Trigonal SbB2As3 from first principles

This crystal was modelled from AlB2N3 (P-3m1; itself made from BN by substitution) by replacing N by As, then replacing Al by Sb.

How was it computed?
VASP relaxed the cell in PBE+D3(BJ), with PBE PAW potentials (B, As, Sb), a 520 eV cutoff, Gaussian smearing of 0.1 eV.

Computing times, on virtual CPUs of a shared server
Method | k-points | One run
PBE+D3(BJ) (VASP) | 11×11×2 | 2.8 min on 1 CPU
r2SCAN+rVV10 (VASP) | 11×11×2 | 15 min on 2 CPUs
HSE06 (VASP) | 6×6×1 | 5.7 min on 4 CPUs
One run is the wall time to compute the 12-atom cell from scratch, at fixed geometry with those k-points, plus any analysis of its bands, orbitals and charges, which differs between methods.

An atom moved by 0.8 Å as the cell relaxed, so its bonds may not be those that it was built with. A machine-learned potential finds that this structure, once disturbed, distorts and gains at least 137 meV per atom. The density of states is a broadened average over interpolated bands, and can be 20% or more from the value at the Fermi level itself.

Where are the atoms?
{"space_group": "P-3m1 (No. 164)", "abc_angstrom": [3.354, 3.354, 21.527], "angles": [90, 90, 120], "sites": [["B", "2c", 0, 0, 0.2202], ["B", "2c", 0, 0, 0.0402], ["As", "2d", 0.6667, 0.3333, 0.0741], ["As", "2d", 0.3333, 0.6667, 0.189], ["As", "2d", 0.6667, 0.3333, 0.4655], ["Sb", "2c", 0, 0, 0.3264]]}

What is known of its stability?
In PBE+D3(BJ) it is unstable against its elements.

What does the calculation predict?
Property | PBE+D3(BJ)
Formation energy (eV/atom) | 0.232
Volume per atom (Å³) | 17.48
Density of states within 0.4 eV of E_F (states/eV per atom) | 0.31

It has no band gap in PBE+D3(BJ), and the states at the Fermi level are mainly As p and Sb p.